Relaxed structures: Hg2NiTeO6

In Hg2NiTeO6, one Hg atom in 8 was replaced by Al or Cd. All runs used one cell of 40 atoms, in which the atoms and the lattice relaxed.

Hg2NiTeO6 (R-3), spin-polarized, not the ground state, relaxed in r2SCAN+rVV10:
{"group": "R-3", "cell": {"a": 5.474, "c": 13.523}, "sites": [["Hg", "6c", 0, 0, 0.2497], ["Ni", "3a", 0, 0, 0], ["O", "18f", 0.0151, 0.6017, 0.2487], ["Te", "3b", 0, 0, 0.5]]}

Al substituting for Hg in Hg2NiTeO6 (R-3), 1 in 8, spin-polarized, not the ground state, relaxed in r2SCAN:
{"group": "R3", "cell": {"a": 10.909, "c": 13.714}, "sites": [["Al", "3a", 0, 0, 0.7008], ["Hg", "3a", 0, 0, 0.2442], ["Hg", "9b", 0.0081, 0.5032, 0.7499], ["Hg", "9b", 0.166, 0.3346, 0.5837], ["Ni", "3a", 0, 0, 0.9993], ["Ni", "9b", 0.1676, 0.3368, 0.3329], ["O", "9b", 0.0116, 0.8417, 0.7528], ["O", "9b", 0.0326, 0.8692, 0.4198], ["O", "9b", 0.0348, 0.6703, 0.9051], ["O", "9b", 0.0406, 0.3646, 0.4282], ["O", "9b", 0.0438, 0.1795, 0.9283], ["O", "9b", 0.1345, 0.4595, 0.913], ["O", "9b", 0.1443, 0.0274, 0.596], ["O", "9b", 0.1938, 0.1393, 0.0778], ["Te", "3a", 0, 0, 0.4932], ["Te", "9b", 0.0119, 0.5029, 0.5]]}

Al substituting for Hg in Hg2NiTeO6 (R-3), 1 in 8, spin-polarized, not the ground state, relaxed in PBEsol:
{"group": "R3", "cell": {"a": 10.875, "c": 13.668}, "sites": [["Al", "3a", 0, 0, 0.7], ["Hg", "3a", 0, 0, 0.2428], ["Hg", "9b", 0.0079, 0.5029, 0.7504], ["Hg", "9b", 0.1659, 0.3346, 0.5834], ["Ni", "3a", 0, 0, 0.0004], ["Ni", "9b", 0.1679, 0.3379, 0.3325], ["O", "9b", 0.0001, 0.6988, 0.2396], ["O", "9b", 0.0088, 0.8397, 0.7524], ["O", "9b", 0.0331, 0.8661, 0.4171], ["O", "9b", 0.0414, 0.3622, 0.428], ["O", "9b", 0.0423, 0.1779, 0.9304], ["O", "9b", 0.1337, 0.4623, 0.9138], ["O", "9b", 0.1457, 0.0271, 0.5969], ["O", "9b", 0.1902, 0.1384, 0.0773], ["Te", "3a", 0, 0, 0.4906], ["Te", "9b", 0.0115, 0.5032, 0.5002]]}

Al substituting for Hg in Hg2NiTeO6 (R-3), 1 in 8, spin-polarized, not the ground state, relaxed in r2SCAN+rVV10:
{"group": "R3", "cell": {"a": 10.878, "c": 13.627}, "sites": [["Al", "3a", 0, 0, 0.7011], ["Hg", "3a", 0, 0, 0.2437], ["Hg", "9b", 0.0076, 0.5027, 0.7502], ["Hg", "9b", 0.1658, 0.3348, 0.5835], ["Ni", "3a", 0, 0, 0.0002], ["Ni", "9b", 0.1681, 0.337, 0.3327], ["O", "9b", 0.0108, 0.8409, 0.7528], ["O", "9b", 0.033, 0.8691, 0.4192], ["O", "9b", 0.0345, 0.6694, 0.9054], ["O", "9b", 0.0411, 0.3651, 0.4279], ["O", "9b", 0.0441, 0.1792, 0.9287], ["O", "9b", 0.1341, 0.4595, 0.9134], ["O", "9b", 0.1445, 0.0275, 0.5956], ["O", "9b", 0.193, 0.1388, 0.0777], ["Te", "3a", 0, 0, 0.4927], ["Te", "9b", 0.0117, 0.503, 0.5001]]}

Cd substituting for Hg in Hg2NiTeO6 (R-3), 1 in 8, spin-polarized, not the ground state, relaxed in r2SCAN:
{"group": "R3", "cell": {"a": 10.971, "c": 13.581}, "sites": [["Cd", "3a", 0, 0, 0.7462], ["Hg", "3a", 0, 0, 0.2493], ["Hg", "9b", 0.0004, 0.5003, 0.7497], ["Hg", "9b", 0.1663, 0.3336, 0.583], ["Ni", "3a", 0, 0, 0.9994], ["Ni", "9b", 0.1663, 0.8328, 0.3338], ["O", "9b", 0.0076, 0.3018, 0.7514], ["O", "9b", 0.0084, 0.8032, 0.7513], ["O", "9b", 0.0322, 0.8732, 0.4198], ["O", "9b", 0.0385, 0.1714, 0.9122], ["O", "9b", 0.0401, 0.6749, 0.9152], ["O", "9b", 0.1347, 0.459, 0.9155], ["O", "9b", 0.1561, 0.0309, 0.5855], ["O", "9b", 0.1746, 0.1345, 0.0845], ["Te", "3a", 0, 0, 0.501], ["Te", "9b", 0.0009, 0.501, 0.4994]]}

Cd substituting for Hg in Hg2NiTeO6 (R-3), 1 in 8, spin-polarized, not the ground state, relaxed in PBEsol:
{"group": "R3", "cell": {"a": 10.958, "c": 13.483}, "sites": [["Cd", "3a", 0, 0, 0.75], ["Hg", "3a", 0, 0, 0.2487], ["Hg", "9b", 0, 0.5003, 0.7505], ["Hg", "9b", 0.0001, 0.4994, 0.249], ["Ni", "3a", 0, 0, 0.9995], ["Ni", "9b", 0.1665, 0.8328, 0.3337], ["O", "9b", 0.0054, 0.3021, 0.75], ["O", "9b", 0.0061, 0.8028, 0.7499], ["O", "9b", 0.0328, 0.8709, 0.4188], ["O", "9b", 0.0353, 0.1676, 0.912], ["O", "9b", 0.0379, 0.6727, 0.9167], ["O", "9b", 0.1345, 0.4613, 0.9169], ["O", "9b", 0.1585, 0.0311, 0.5869], ["O", "9b", 0.1717, 0.1343, 0.0833], ["Te", "3a", 0, 0, 0.5012], ["Te", "9b", 0.0007, 0.5009, 0.4993]]}

Cd substituting for Hg in Hg2NiTeO6 (R-3), 1 in 8, spin-polarized, not the ground state, relaxed in r2SCAN+rVV10:
{"group": "R3", "cell": {"a": 10.94, "c": 13.491}, "sites": [["Cd", "3a", 0, 0, 0.7478], ["Hg", "3a", 0, 0, 0.2492], ["Hg", "9b", 0.0003, 0.5003, 0.75], ["Hg", "9b", 0.1662, 0.3335, 0.5828], ["Ni", "3a", 0, 0, 0.9995], ["Ni", "9b", 0.1663, 0.8328, 0.3338], ["O", "9b", 0.0074, 0.3016, 0.7511], ["O", "9b", 0.0081, 0.8028, 0.7509], ["O", "9b", 0.0327, 0.8732, 0.4195], ["O", "9b", 0.0382, 0.1707, 0.9121], ["O", "9b", 0.0401, 0.6746, 0.9156], ["O", "9b", 0.1343, 0.459, 0.9158], ["O", "9b", 0.1565, 0.0313, 0.5857], ["O", "9b", 0.1741, 0.1341, 0.0843], ["Te", "3a", 0, 0, 0.5011], ["Te", "9b", 0.0009, 0.5009, 0.4993]]}
